Computed properties of InGa3AlP3As2 (C222)

InGa3AlP3As2 was modelled from In4AlP3Sb2 (I-4m2; itself made from InP by substitution) by replacing Sb by As, then replacing 75% of the In by Ga in an ordered pattern.

The geometry is from HSE06 (VASP, 450 eV cutoff) under symmetry constraints. Values from r2SCAN (VASP) and the machine-learned potential PET-OMAD-S follow a separate relaxation.

Computing times, on virtual CPUs of a shared Intel Xeon server
Method | k-points | One run
HSE06 (VASP) | 2×2×2 | 8.5 min on 16 CPUs
r2SCAN (VASP) | 4×3×3 | 3.6 min on 4 CPUs
r2SCAN+D3(BJ) (VASP) | 4×3×3 | 7.3 min on 2 CPUs
M06-2X (VASP) | 2×2×2 | 5.3 min on 16 CPUs
PET-OMAD-S | n/a | under 1 s on 1 CPU
One run is the wall time to compute the 20-atom cell from scratch, at fixed geometry with those k-points, plus any analysis of its bands, orbitals and charges, which differs between methods. Semilocal runs correct the energies, forces and stresses of HSE06 (VASP) for a coarse k-mesh, and a single run's time leaves them out.

The formation energy's elemental references include orthorhombic P. The HSE06 k-mesh is coarse, which can put its gap about 0.1 eV off.

Property | HSE06 | r2SCAN | PET-OMAD-S
Band gap (eV) | 2.01 | 1.59 | n/a
Formation energy (eV/atom) | −0.480 | −0.486 | −0.339
Volume per atom (Å³) | 22.32 | 22.28 | 22.19
Bulk modulus (GPa) | n/a | n/a | 70

In HSE06 the gap is direct in this ordered cell; the valence edge is mainly P p and As p; the conduction edge is mainly Ga s and P s. M06-2X typically makes a semiconductor's gap 2.3 eV too wide. The hybrid M06-2X in the program VASP disagrees on the band gap, giving 4.13 eV.

At 0 K, PET-OMAD-S finds no imaginary vibration in a supercell of 80 atoms. Its HSE06 energy of mixing from In4AlP3As2 and Ga4AlP3As2 in the I-4m2 structure is +11 meV/atom.

data_InGa3AlP3As2
_symmetry_space_group_name_H-M 'C222'
_symmetry_Int_Tables_number 21
_cell_length_a 5.627
_cell_length_b 28.152
_cell_length_c 5.636
_cell_angle_alpha 90
_cell_angle_beta 90
_cell_angle_gamma 90
loop_
_atom_site_label
_atom_site_fract_x
_atom_site_fract_y
_atom_site_fract_z
Al1 0 0 0
Al2 0 0.5 0.5
P1 0.2632 0.1485 0.2588
P2 0.25 0.25 0.7258
Ga1 0 0.102 0.5
Ga2 0 0.399 0
Ga3 0 0.3008 0.5
In1 0 0.1996 0
As1 0.2479 0.0506 0.7507